Triclinic Al3B3N3P2As from first principles

This crystal was derived from Al6N3P2As (Pm; itself made from AlP by substitution) by making a 2 + 2 superlattice of Al and Ga (010) planes (on the ordered crystal's own axes), then replacing Ga by B.

Structure relaxed by r2SCAN in the program VASP. Also run on that structure: the hybrid HSE06 (VASP).

Computing times, on virtual CPUs of a shared Intel Xeon server
Method | k-points | One run
r2SCAN (VASP) | 5×5×4 | 4.3 min on 8 CPUs
HSE06 (VASP) | 3×3×2 | 14 min on 16 CPUs
One run is the wall time to compute the 24-atom cell from scratch, at fixed geometry with those k-points, plus any analysis of its bands, orbitals and charges, which differs between methods.

An atom moved by 0.8 Å as the cell relaxed, so its bonds may not be those that it was built with. The formation energy's elemental references include orthorhombic P.

The crystal is triclinic (P1). Its primitive cell in fractional coordinates:
a, b, c = 5.631, 6.429, 7.928 Å; α, β, γ = 90.23°, 95.72°, 90.23°
N 0.1281 0.2114 0.1607
N 0.1606 0.7829 0.1104
N 0.3591 0.034 0.4289
N 0.3067 0.4687 0.4033
N 0.5427 0.2132 0.7226
N 0.4684 0.7867 0.7045
B 0.045 0.0115 0.0729
B 0.5753 0.2255 0.9143
B 0.6221 0.028 0.3378
B 0.1894 0.23 0.3493
B 0.3932 0.0124 0.6329
B 0.8125 0.2292 0.6788
Al 0.0418 0.4832 0.0701
Al 0.3944 0.7839 0.9442
Al 0.6015 0.4701 0.3139
Al 0.2041 0.768 0.346
Al 0.3738 0.4905 0.6406
Al 0.7935 0.7708 0.6802
P 0.6674 0.0141 0.0764
P 0.5985 0.4812 0.0264
P 0.8525 0.2309 0.4404
P 0.7952 0.7727 0.3932
As 0.0656 0.0228 0.7836
As 0.0084 0.4781 0.7688

Band gap (eV): r2SCAN gives 0.33, HSE06 gives 0.74
Formation energy (eV/atom): r2SCAN gives −0.501
Volume per atom (Å³): r2SCAN gives 11.90

In r2SCAN the valence edge is mainly As p and B p. PBEsol in the program VASP disagrees on the band gap, giving 0.00 eV.

At 0 K, the machine-learned potential PET-OMat-S finds no imaginary vibration at the zone centre.